Relaxed structures: Fe3Ni2

Films of Fe3Ni2 with (001) faces were cut to different thicknesses. Each has the bulk's composition, and bare surfaces. Indices refer to the conventional cell of the ordered crystal (Immm). On the tetragonal axes of the simpler crystal in which Fe and Ni aren't told apart, (001) is of the type {100}. The in-plane lattice was held at the bulk's, and all atoms relaxed.

Fe3Ni2 (Immm), spin-polarized, relaxed in PBEsol (VASP):
{"group": "Immm", "cell": {"a": 2.619, "b": 3.173, "c": 13.139}, "sites": [["Fe", "2a", 0, 0, 0], ["Fe", "4i", 0, 0, 0.3959], ["Ni", "4i", 0, 0, 0.1994]]}

The (001) surface of Fe3Ni2 (Immm), 6.6 Å film, spin-polarized, relaxed in PBEsol (VASP):
5
Lattice="3.1734 0 0 0 2.6189 0 0 0 18.2411" pbc="T T F"
Ni 1.587 1.309 6.543
Fe 0 0 7.736
Fe 1.587 1.309 9.121
Fe 0 0 10.505
Ni 1.587 1.309 11.698

The (001) surface of Fe3Ni2 (Immm), 13.1 Å film, spin-polarized, relaxed in PBEsol (VASP):
10
Lattice="3.1734 0 0 0 2.6189 0 0 0 24.8107" pbc="T T F"
Ni 1.587 1.309 6.54
Fe 0 0 7.732
Fe 1.587 1.309 9.112
Fe 0 0 10.487
Ni 1.587 1.309 11.739
Ni 0 0 13.071
Fe 1.587 1.309 14.324
Fe 0 0 15.699
Fe 1.587 1.309 17.079
Ni 0 0 18.27

The (001) surface of Fe3Ni2 (Immm), 19.7 Å film, spin-polarized, relaxed in PBEsol (VASP):
15
Lattice="3.1734 0 0 0 2.6189 0 0 0 31.3803" pbc="T T F"
Ni 1.587 1.309 6.539
Fe 0 0 7.73
Fe 1.587 1.309 9.11
Fe 0 0 10.483
Ni 1.587 1.309 11.738
Ni 0 0 13.068
Fe 1.587 1.309 14.32
Fe 0 0 15.69
Fe 1.587 1.309 17.061
Ni 0 0 18.312
Ni 1.587 1.309 19.643
Fe 0 0 20.897
Fe 1.587 1.309 22.27
Fe 0 0 23.65
Ni 1.587 1.309 24.841
